In2AlGaTe4 (I-42m)

In2AlGaTe4 was built from InGaTe2 (I4/mcm) by replacing 50% of the Ga by Al in an ordered pattern.

How was it computed?
The geometry is from r2SCAN (our DFT code, 500 eV cutoff) under symmetry constraints. Values from the hybrid HSE06 (VASP), PBEsol (our DFT code) and the machine-learned potential PET-MAD-S 1.6 follow a separate relaxation.

Computing times, on virtual CPUs of a shared AMD EPYC server
Method | k-points | One run
r2SCAN (our DFT code) | 5×5×5 | 52 s on 1 CPU
r2SCAN (VASP) | 5×5×5 | not given
PBEsol (our DFT code) | 5×5×5 | 32 s on 1 CPU
MS2 (GPAW) | 5×5×5 | not given
r2SCANh (our DFT code) | 3×3×3 | 68 s on 2 CPUs
HSE06 (VASP) | 3×3×3 | not given
PET-MAD-S 1.6 | n/a | under 1 s on 1 CPU
One run is the wall time to compute the 8-atom cell from scratch, at fixed geometry with those k-points, plus any analysis of its bands, orbitals and charges, which differs between methods. Semilocal runs correct the energies, forces and stresses of r2SCANh (our DFT code) and HSE06 (VASP) for a coarse k-mesh, and a single run's time leaves them out.

Spin-orbit coupling is left out of the properties listed below, though the crystal holds Te. The HSE06 k-mesh is coarse, which can put its gap about 0.1 eV off.

Where are the atoms?
The crystal is tetragonal, I-42m (No. 121), with a = 8.576 Å, c = 6.770 Å. Its sites are Al 2b (0, 0, 1/2); Ga 2a (0, 0, 0); In 4c (0, 1/2, 0); Te 8i (0.168, 0.168, 0.251). Al has 4 Te at 2.64 Å; Ga has 4 Te at 2.65 Å.

What does the calculation predict?
Property | Method and value
Band gap (eV) | r2SCAN gives 0.13, HSE06 gives 0.25, PBEsol gives 0.00
Formation energy (eV/atom) | r2SCAN gives −0.412, HSE06 gives −0.424, PBEsol gives −0.305, PET-MAD-S 1.6 gives −0.425
Volume per atom (Å³) | r2SCAN gives 31.12, HSE06 gives 30.80, PBEsol gives 28.69, PET-MAD-S 1.6 gives 31.19

The r2SCAN gap is so narrow that the bands may be crossed or inverted. VdW-DF2 in the program VASP disagrees on the volume per atom, giving 35.92 Å³.

What is known of its stability?
At 0 K, r2SCAN finds it unstable, with imaginary vibration at the zone centre (down to 34i cm⁻¹).